Relaxed structures: In2Ga3AlSbAs5

In In2Ga3AlSbAs5, one In atom in 6 (next to 2 As and 2 Sb) was replaced by Ge or Cd. All runs used one cell of 36 atoms, in which the atoms and the lattice relaxed.

Ge substituting for In (next to 2 As and 2 Sb) in In2Ga3AlSbAs5 (Cm), 1 in 6, relaxed in PBEsol:
36
Lattice="-2.5911 -0.6956 9.5383 5.8115 7.9858 0.0168 -9.0295 4.0018 -0.0168" pbc="T T T"
As -4.297 5.286 0.085
As 3.682 5.272 0.092
As 2.595 9.25 0.102
As 0.736 2.352 0.489
As -0.33 6.325 0.489
As -1.351 10.347 0.477
In -8.034 4.26 2.004
In -0.095 4.258 2.028
In -1.154 8.266 2.02
Ga -4.907 9.392 2.535
Ga -2.792 1.406 2.562
Ga -3.858 5.376 2.562
As -2.244 3.681 3.37
As -3.317 7.671 3.357
As 4.637 7.677 3.374
Sb 1.913 4.797 3.77
Sb -6.061 4.754 3.864
Sb 0.801 8.827 3.881
Ge -5.853 2.713 5.454
In -6.958 6.731 5.522
In 1.015 6.667 5.539
Ga -9.803 3.785 5.824
Ga -2.923 7.792 5.84
Ga -1.948 3.761 5.856
As -2.224 10.113 6.542
As -0.225 2.1 6.595
As -1.288 6.061 6.595
As -4.068 3.192 7.092
As -4.998 7.255 7.136
As 2.974 7.195 7.153
Ga -3.656 1.127 8.451
Ga -4.745 5.186 8.451
Ga -5.773 9.16 8.487
Al -7.562 2.254 8.974
Al -8.695 6.241 9
Al -0.735 6.221 9.017

Cd substituting for In (next to 2 As and 2 Sb) in In2Ga3AlSbAs5 (Cm), 1 in 6, relaxed in PBEsol:
36
Lattice="-2.6504 -0.7115 9.604 5.9311 7.8913 -0.007 -9.0857 3.8601 0.007" pbc="T T T"
As -4.248 5.137 0.068
As 3.761 5.209 0.067
As 2.724 9.152 0.061
As 0.82 2.294 0.502
As -0.245 6.259 0.502
As -1.37 10.131 0.466
In -0.024 4.193 2.04
In -8.096 4.108 2.08
In -1.122 8.115 2.073
Ga -2.797 1.361 2.535
Ga -3.842 5.255 2.535
Ga -4.902 9.183 2.544
As -2.187 3.612 3.375
As -3.292 7.508 3.395
As 4.738 7.578 3.388
Sb -5.99 4.468 3.774
Sb 1.985 4.732 3.805
Sb 0.881 8.859 3.767
In -6.967 6.403 5.495
In 1.004 6.695 5.488
Cd -5.995 2.59 5.813
Ga -9.992 3.615 5.924
Ga -1.888 3.692 5.897
Ga -3.01 7.592 5.917
As -0.18 2.03 6.613
As -1.242 5.987 6.613
As -2.376 9.861 6.646
As -3.928 3.145 7.189
As -5.075 7.008 7.164
As 2.945 7.118 7.157
Ga -5.825 8.935 8.5
Ga -3.666 1.136 8.552
Ga -4.707 5.015 8.552
Al -7.747 2.12 9.068
Al -8.733 6.037 9.064
Al -0.707 6.127 9.057
